Relaxed structures: TaNi5

In TaNi5, a fraction x of the Ta atoms was replaced by Ti. Every composition used one cell of 12 atoms with 2 of these sites, and the atoms and the lattice relaxed.

TaNi5 (P2/m), relaxed in r2SCAN (our DFT code):
{"group": "P2/m", "cell": {"a": 3.599, "b": 3.617, "c": 5.593, "beta": 108.76}, "sites": [["Ni", "1e", 0.5, 0.5, 0], ["Ni", "2m", 0.3328, 0, 0.6658], ["Ni", "2n", 0.171, 0.5, 0.342], ["Ta", "1a", 0, 0, 0]]}

TaNi5 (P2/m), relaxed in PBEsol (our DFT code):
{"group": "P2/m", "cell": {"a": 3.591, "b": 3.604, "c": 5.581, "beta": 108.75}, "sites": [["Ni", "1e", 0.5, 0.5, 0], ["Ni", "2m", 0.3329, 0, 0.666], ["Ni", "2n", 0.1709, 0.5, 0.3417], ["Ta", "1a", 0, 0, 0]]}

TaNi5 (P2/m), relaxed in SOGGA (VASP):
{"group": "P2/m", "cell": {"a": 3.582, "b": 3.594, "c": 5.566, "beta": 108.76}, "sites": [["Ni", "1e", 0.5, 0.5, 0], ["Ni", "2m", 0.3325, 0, 0.6652], ["Ni", "2n", 0.171, 0.5, 0.342], ["Ta", "1a", 0, 0, 0]]}

TaNi5 (P2/m), relaxed in HSE06 (our DFT code):
{"group": "P2/m", "cell": {"a": 3.598, "b": 3.612, "c": 5.597, "beta": 108.73}, "sites": [["Ni", "1e", 0.5, 0.5, 0], ["Ni", "2m", 0.3347, 0, 0.6696], ["Ni", "2n", 0.1699, 0.5, 0.3397], ["Ta", "1a", 0, 0, 0]]}

TaNi5 (P2/m), relaxed in AM05 (SIESTA):
{"group": "P2/m", "cell": {"a": 3.585, "b": 3.598, "c": 5.555, "beta": 108.82}, "sites": [["Ni", "1e", 0.5, 0.5, 0], ["Ni", "2m", 0.3326, 0, 0.6655], ["Ni", "2n", 0.1709, 0.5, 0.3416], ["Ta", "1a", 0, 0, 0]]}

TaTiNi10 (C2/m), relaxed in PBEsol (our DFT code):
{"group": "C2/m", "cell": {"a": 7.117, "b": 7.157, "c": 5.565, "beta": 108.64}, "sites": [["Ni", "4e", 0.25, 0.25, 0], ["Ni", "4i", 0.1646, 0, 0.6668], ["Ni", "4i", 0.1682, 0.5, 0.6649], ["Ni", "8j", 0.0853, 0.2489, 0.3412], ["Ta", "2b", 0, 0.5, 0], ["Ti", "2a", 0, 0, 0]]}

TaTiNi10 (C2/m), relaxed in SOGGA (VASP):
{"group": "C2/m", "cell": {"a": 7.099, "b": 7.136, "c": 5.548, "beta": 108.64}, "sites": [["Ni", "4e", 0.25, 0.25, 0], ["Ni", "4i", 0.1644, 0, 0.6663], ["Ni", "4i", 0.1681, 0.5, 0.6642], ["Ni", "8j", 0.0854, 0.2488, 0.3414], ["Ta", "2b", 0, 0.5, 0], ["Ti", "2a", 0, 0, 0]]}

TaTiNi10 (C2/m), relaxed in HSE06 (our DFT code):
{"group": "C2/m", "cell": {"a": 7.16, "b": 7.179, "c": 5.56, "beta": 108.76}, "sites": [["Ni", "4e", 0.25, 0.25, 0], ["Ni", "4i", 0.1654, 0, 0.6695], ["Ni", "4i", 0.1689, 0.5, 0.668], ["Ni", "8j", 0.0847, 0.2492, 0.339], ["Ta", "2b", 0, 0.5, 0], ["Ti", "2a", 0, 0, 0]]}

TaTiNi10 (C2/m), relaxed in AM05 (SIESTA):
{"group": "C2/m", "cell": {"a": 7.097, "b": 7.142, "c": 5.537, "beta": 108.65}, "sites": [["Ni", "4e", 0.25, 0.25, 0], ["Ni", "4i", 0.1644, 0, 0.6675], ["Ni", "4i", 0.1687, 0.5, 0.6648], ["Ni", "8j", 0.0853, 0.2487, 0.341], ["Ta", "2b", 0, 0.5, 0], ["Ti", "2a", 0, 0, 0]]}

TiNi5 (Cmmm), relaxed in SOGGA (VASP):
{"group": "Cmmm", "cell": {"a": 3.511, "b": 10.494, "c": 3.539}, "sites": [["Ni", "2c", 0, 0.5, 0.5], ["Ni", "4i", 0, 0.3329, 0], ["Ni", "4j", 0, 0.1702, 0.5], ["Ti", "2a", 0, 0, 0]]}
